Computed properties of Pb2Sb2O7 (P21/c)

Pb2Sb2O7 was derived from Sn2P2O7 (P21/c) by replacing Sn by Pb, then replacing P by Sb.

VASP relaxed the cell in PBEsol, with PBE PAW potentials (O, Sb, Pb_d), a 520 eV cutoff, Gaussian smearing of 0.02 eV. That geometry also served for the hybrid PBE0@PBE (GPAW). A copy was also relaxed with the machine-learned potential SevenNet-0.

Computing times, on virtual CPUs of a shared server
Method | k-points | One run
PBEsol (VASP) | 5×2×3 | not given
r2SCAN (VASP) | 5×2×3 | not given
PBE0@PBE (GPAW) | 3×1×2 | 3.4 min on 8 CPUs
SevenNet-0 | n/a | under 1 s on 1 CPU
One run is the wall time to compute the 22-atom cell from scratch, at fixed geometry with those k-points, plus any analysis of its bands, orbitals and charges, which differs between methods.

An atom moved by 1.2 Å as the cell relaxed, so its bonds may not be those that it was built with. A machine-learned potential finds that this structure, once disturbed, distorts and gains at least 8 meV per atom. Spin-orbit coupling is left out of the properties listed below, though the crystal holds Pb. In PBEsol, the conduction edge lies off the points of symmetry and was only roughly located, which at times puts the electron mass 10% or more off. In PBEsol, the valence edge lies off the points of symmetry and was only roughly located, which at times puts the hole mass 10% or more off.

data_Pb2Sb2O7
_symmetry_space_group_name_H-M 'P21/c'
_symmetry_Int_Tables_number 14
_cell_length_a 5.539
_cell_length_b 10.118
_cell_length_c 8.655
_cell_angle_alpha 90
_cell_angle_beta 115.97
_cell_angle_gamma 90
loop_
_atom_site_label
_atom_site_fract_x
_atom_site_fract_y
_atom_site_fract_z
O1 0.5972 0.1109 0.0707
O2 0.1017 0.4577 0.1604
O3 0.1165 0.248 0.3826
O4 0 0 0
Sb1 0.2246 0.4282 0.402
Pb1 0.2114 0.6586 0.0755

Band gap (eV): PBEsol gives 2.26, PBE0@PBE gives 4.28
Formation energy (eV/atom): PBEsol gives −1.267, SevenNet-0 gives −1.273
Volume per atom (Å³): PBEsol gives 19.82, SevenNet-0 gives 20.78
Bulk modulus (GPa): SevenNet-0 gives 28
Harmonic-mean electron mass (m_e): PBEsol gives 1.660
Harmonic-mean hole mass (m_e): PBEsol gives 2.46

In PBEsol the gap is indirect; the valence edge is mainly O p; the conduction edge is mainly O p and Sb s.

At 0 K, SevenNet-0 finds it unstable, with imaginary vibration at the zone centre (down to 55i cm⁻¹).